Computed properties of GeSeS (P21/c)

This crystal was derived from SiS2 (P21/c) by replacing Si by Ge, then making a 2 + 2 superlattice of S and Se (100) planes.

Method
Structure relaxed by HSE06+D3 in the program VASP. Relaxed separately: r2SCAN+D3(BJ) (VASP) and the machine-learned potential MACE-MPA-0+D3(BJ).

Computing times, on virtual CPUs of a shared Intel Xeon server
Method | k-points | One run
HSE06+D3 (VASP) | 3×2×2 | not given
r2SCAN+D3(BJ) (VASP) | 4×3×2 | not given
GLLB-SC (GPAW) | 4×3×2 | 3.2 min on 4 CPUs
r2SCAN-L (VASP) | 4×3×2 | not given
HSE12s (VASP) | 2×2×1 | not given
MACE-MPA-0+D3(BJ) | n/a | under 1 s on 1 CPU
One run is the wall time to compute the 24-atom cell from scratch, at fixed geometry with those k-points, plus any analysis of its bands, orbitals and charges, which differs between methods. Semilocal runs correct the energies, forces and stresses of HSE06+D3 (VASP) for a coarse k-mesh, and a single run's time leaves them out.

The formation energy's elemental references include the S8 molecule. HSE06+D3 (VASP): In tests on layered crystals, this functional mostly had a layer's own lattice within 1%, but put the layers 2 to 3% too far apart. The HSE06+D3 k-mesh is coarse, which can put its gap about 0.05 eV off.

Structure
data_GeSeS
_symmetry_space_group_name_H-M 'P21/c'
_symmetry_Int_Tables_number 14
_cell_length_a 13.061
_cell_length_b 8.355
_cell_length_c 6.204
_cell_angle_alpha 90
_cell_angle_beta 103.14
_cell_angle_gamma 90
loop_
_atom_site_label
_atom_site_fract_x
_atom_site_fract_y
_atom_site_fract_z
Ge1 0.3062 0.8687 0.1138
Ge2 0.1814 0.357 0.3727
Se1 0.3655 0.116 0.0001
S1 0.8655 0.0949 0.0187
Se2 0.6294 0.3713 0.0002
S2 0.1145 0.3539 0.0092

Properties
Property | Method and value
Band gap (eV) | HSE06+D3 gives 2.74, r2SCAN+D3(BJ) gives 1.86
Formation energy (eV/atom) | r2SCAN+D3(BJ) gives −0.372, MACE-MPA-0+D3(BJ) gives −0.334
Volume per atom (Å³) | HSE06+D3 gives 27.47, r2SCAN+D3(BJ) gives 25.93, MACE-MPA-0+D3(BJ) gives 25.79
Bulk modulus (GPa) | MACE-MPA-0+D3(BJ) gives 17

In HSE06+D3 the gap is indirect; the valence edge is mainly Se p.

Stability
At 0 K, MACE-MPA-0+D3(BJ) finds no imaginary vibration in a supercell of 48 atoms.